Hexagonal GdCo6Si6 from first principles

The starting structure is that of ErCo6Ge6 (P6/mmm), with Er replaced by Gd, and Ge replaced by Si.

VASP relaxed the atoms and the lattice in PBE+U, with PBE PAW potentials (Si, Co, Gd), a 520 eV cutoff, Gaussian smearing of 0.1 eV, U = 6 eV on Gd f and 6×6×4 k-points along the computed cell's own vectors. The spins are collinear and spin–orbit coupling is left out, so no moment has an orbital part. An atom's moment is the part within a sphere round it, so the atoms' moments needn't add up to the cell's. In a test, a search of spin orders like the one below ended with antiparallel spins for three in four known antiferromagnets, and with parallel ones for seven in eight ferromagnets.

Computing times, on virtual CPUs of a shared Intel Xeon server
Method | k-points | Work | Runs | Total CPU time
PBE+U (VASP) | 6×6×4 | 1 cell of 13 atoms, relaxed | 5 | 14 h
A total includes any relaxation, mostly from another method's geometry, and further runs for band edges, spin states, other properties or references, whose cells and meshes can differ.

The PBE+U formation energy is against the pure elements, each relaxed by the same method, and has no fitted corrections. In a test on known compounds, such values lay typically 0.05 eV per atom from measured enthalpies, and over 0.18 in one case of ten. It doesn't show whether the crystal is stable against other compounds.

The crystal is hexagonal, P6/mmm (No. 191), with a = 4.959 Å, c = 7.625 Å. These and the sites are of the conventional cell, and the computed one has 13 atoms.

Element | Site | Position | Spin moment in PBE+U (μB)
Si | 2c | 1/3, 2/3, 0 | 0.00
Si | 2d | 1/3, 2/3, 1/2 | 0.00
Si | 2e | 0, 0, 0.3495 | 0.00
Co | 6i | 0, 1/2, 0.2537 | 0.00
Gd | 1a | 0, 0, 0 | 6.91

Net spin moment of the 13-atom cell: PBE+U gives 7.20 μB
Formation energy: PBE+U gives −0.526 eV/atom
Volume: PBE+U gives 12.49 Å³ per atom

In PBE+U the state given has parallel spins, and no gap or one of under 0.1 eV. Its spins started with sizes of 2.5 μB on Co and 7 μB on Gd. The crystal was first relaxed from a start with the spin of Gd opposed to those of the 3d metals, and two other patterns of signs were then tried at that geometry. The first state is the one given. The nearest other had antiparallel spins that cancel, and lay 2 meV per atom of Gd above it. So small a difference leaves the true order open. The relaxation kept the symmetry of the atoms and their starting spins. Any distortions of under 0.02 Å were then averaged out.